Relaxed structures: TiVO4

In TiVO4, one Ti atom in 4 was replaced by Al, Ga or Nb. All runs used one cell of 24 atoms, in which the atoms and the lattice relaxed.

Al substituting for Ti in TiVO4 (Cmmm), 1 in 4, spin-polarized, relaxed in PBE (VASP):
{"group": "Immm", "cell": {"a": 6.434, "b": 6.546, "c": 11.562}, "sites": [["Al", "2d", 0, 0.5, 0], ["O", "4g", 0, 0.1996, 0], ["O", "4h", 0, 0.196, 0.5], ["O", "8l", 0, 0.1902, 0.2525], ["O", "8m", 0.1981, 0.5, 0.1215], ["O", "8m", 0.2012, 0.5, 0.3744], ["Ti", "2b", 0, 0.5, 0.5], ["Ti", "4j", 0, 0.5, 0.2445], ["V", "4i", 0, 0, 0.1189], ["V", "4i", 0, 0, 0.3754]]}

Ga substituting for Ti in TiVO4 (Cmmm), 1 in 4, spin-polarized, relaxed in PBE (VASP):
{"group": "Immm", "cell": {"a": 6.48, "b": 6.584, "c": 11.598}, "sites": [["Ga", "2d", 0, 0.5, 0], ["O", "4g", 0, 0.1895, 0], ["O", "4h", 0, 0.1935, 0.5], ["O", "8l", 0, 0.1931, 0.2494], ["O", "8m", 0.1989, 0.5, 0.3745], ["O", "8m", 0.2045, 0.5, 0.1267], ["Ti", "2b", 0, 0.5, 0.5], ["Ti", "4j", 0, 0.5, 0.2479], ["V", "4i", 0, 0, 0.1237], ["V", "4i", 0, 0, 0.3745]]}

Nb substituting for Ti in TiVO4 (Cmmm), 1 in 4, spin-polarized, relaxed in PBE (VASP):
{"group": "Immm", "cell": {"a": 6.568, "b": 6.575, "c": 11.751}, "sites": [["Nb", "2d", 0, 0.5, 0], ["O", "4g", 0, 0.1915, 0], ["O", "4h", 0, 0.1907, 0.5], ["O", "8l", 0, 0.1966, 0.2495], ["O", "8m", 0.1975, 0.5, 0.3754], ["O", "8m", 0.1986, 0.5, 0.1264], ["Ti", "2b", 0, 0.5, 0.5], ["Ti", "4j", 0, 0.5, 0.2555], ["V", "4i", 0, 0, 0.1299], ["V", "4i", 0, 0, 0.3732]]}
